Relaxed structures: CrVS4

Shear strain was applied to CrVS4 between [11-20] and [0001]. The strain is the decrease of the right angle between them, in hundredths of a radian. Only the atoms relaxed in the strained cells.

CrVS4 (P-6m2), spin-polarized, relaxed in vdW-DF-C09 (SIESTA):
{"group": "P-6m2", "cell": {"a": 3.076, "c": 11.67}, "sites": [["Cr", "1d", "1/3", "2/3", 0.5], ["S", "2h", "1/3", "2/3", 0.1297], ["S", "2i", "2/3", "1/3", 0.3749], ["V", "1e", "2/3", "1/3", 0]]}

CrVS4 (P-6m2), +2.25% shear strain between [11-20] and [0001], spin-polarized, relaxed in PBE+D3(BJ) (GPAW):
{"group": "C2", "cell": {"a": 3.075, "b": 5.325, "c": 11.688, "beta": 91.29}, "sites": [["Cr", "2b", 0, 0.3322, 0.5], ["S", "4c", 0.01, 0.6655, 0.6242], ["S", "4c", 0.01, 0.3345, 0.1289], ["V", "2a", 0, 0.6678, 0]]}

CrVS4 (P-6m2), +2.25% shear strain between [11-20] and [0001], spin-polarized, relaxed in vdW-DF-C09 (SIESTA):
{"group": "C2", "cell": {"a": 3.076, "b": 5.327, "c": 11.672, "beta": 91.29}, "sites": [["Cr", "2b", 0, 0.3316, 0.5], ["S", "4c", 0.01, 0.3351, 0.1296], ["S", "4c", 0.01, 0.6649, 0.6251], ["V", "2a", 0, 0.6684, 0]]}

CrVS4 (P-6m2), +4.5% shear strain between [11-20] and [0001], spin-polarized, relaxed in PBE+D3(BJ) (GPAW):
{"group": "C2", "cell": {"a": 3.075, "b": 5.325, "c": 11.69, "beta": 92.58}, "sites": [["Cr", "2b", 0, 0.3271, 0.5], ["S", "4c", 0.0202, 0.6604, 0.6242], ["S", "4c", 0.0204, 0.3396, 0.1289], ["V", "2a", 0, 0.6729, 0]]}

CrVS4 (P-6m2), +4.5% shear strain between [11-20] and [0001], spin-polarized, relaxed in vdW-DF-C09 (SIESTA):
{"group": "C2", "cell": {"a": 3.076, "b": 5.327, "c": 11.674, "beta": 92.58}, "sites": [["Cr", "2b", 0, 0.3274, 0.5], ["S", "4c", 0.0202, 0.6607, 0.6251], ["S", "4c", 0.0204, 0.3393, 0.1296], ["V", "2a", 0, 0.6725, 0]]}

CrVS4 (P-6m2), +6.75% shear strain between [11-20] and [0001], spin-polarized, relaxed in PBE+D3(BJ) (GPAW):
{"group": "C2", "cell": {"a": 3.076, "b": 5.325, "c": 11.694, "beta": 93.87}, "sites": [["Cr", "2b", 0, 0.3201, 0.5], ["S", "4c", 0.0307, 0.6534, 0.6242], ["S", "4c", 0.0312, 0.3466, 0.1289], ["V", "2a", 0, 0.6799, 0]]}

CrVS4 (P-6m2), +6.75% shear strain between [11-20] and [0001], spin-polarized, relaxed in vdW-DF-C09 (SIESTA):
{"group": "C2", "cell": {"a": 3.077, "b": 5.327, "c": 11.678, "beta": 93.87}, "sites": [["Cr", "2b", 0, 0.3201, 0.5], ["S", "4c", 0.0308, 0.6534, 0.6251], ["S", "4c", 0.0313, 0.3466, 0.1296], ["V", "2a", 0, 0.6799, 0]]}
